Relaxed structures: In2Ga6Se5S3

One point defect at a time was put into In2Ga6Se5S3: In-on-S antisite (site 2 of 3); Se vacancy (site 5 of 5). The perfect cell has 48 atoms. Its lattice was held, and the atoms relaxed.

A neutral In-on-S antisite (site 2 of 3) in In2Ga6Se5S3 (P3m1), 48-atom cell, spin-polarized, relaxed in PBE+D3(BJ) (VASP):
{"group": "P31m", "cell": {"a": 6.525, "c": 31.883}, "sites": [["Ga", "1a", 0, 0, 0.4654], ["Ga", "1a", 0, 0, 0.5422], ["Ga", "1a", 0, 0, 0.9561], ["Ga", "2b", "1/3", "2/3", 0.4651], ["Ga", "2b", "1/3", "2/3", 0.542], ["Ga", "2b", "1/3", "2/3", 0.9588], ["Ga", "3c", 0, 0.3793, 0.2027], ["Ga", "3c", 0, 0.6668, 0.7853], ["Ga", "3c", 0, 0.6669, 0.7086], ["In", "1a", 0, 0, 0.0377], ["In", "1a", 0, 0, 0.1761], ["In", "2b", "1/3", "2/3", 0.0415], ["In", "3c", 0, 0.3531, 0.2852], ["S", "2b", "1/3", "2/3", 0.1679], ["S", "3c", 0, 0.326, 0.0798], ["S", "3c", 0, 0.6664, 0.5738], ["Se", "1a", 0, 0, 0.3237], ["Se", "1a", 0, 0, 0.6717], ["Se", "1a", 0, 0, 0.8226], ["Se", "2b", "1/3", "2/3", 0.3336], ["Se", "2b", "1/3", "2/3", 0.6718], ["Se", "2b", "1/3", "2/3", 0.8225], ["Se", "3c", 0, 0.3366, 0.9208], ["Se", "3c", 0, 0.6674, 0.4283]]}

A neutral Se vacancy (site 5 of 5) in In2Ga6Se5S3 (P3m1), 48-atom cell, relaxed in PBE+D3(BJ) (VASP):
{"group": "P31m", "cell": {"a": 6.525, "c": 31.883}, "sites": [["Ga", "1a", 0, 0, 0.7071], ["Ga", "1a", 0, 0, 0.7839], ["Ga", "2b", "1/3", "2/3", 0.7075], ["Ga", "2b", "1/3", "2/3", 0.7842], ["Ga", "3c", 0, 0.2844, 0.4614], ["Ga", "3c", 0, 0.3203, 0.5392], ["Ga", "3c", 0, 0.3333, 0.9576], ["Ga", "3c", 0, 0.6661, 0.2067], ["In", "3c", 0, 0.3333, 0.04], ["In", "3c", 0, 0.6658, 0.289], ["S", "1a", 0, 0, 0.5757], ["S", "2b", "1/3", "2/3", 0.5682], ["S", "3c", 0, 0.333, 0.1749], ["S", "3c", 0, 0.6666, 0.0793], ["Se", "2b", "1/3", "2/3", 0.4288], ["Se", "3c", 0, 0.3317, 0.3341], ["Se", "3c", 0, 0.333, 0.8213], ["Se", "3c", 0, 0.3342, 0.6703], ["Se", "3c", 0, 0.6667, 0.9204]]}
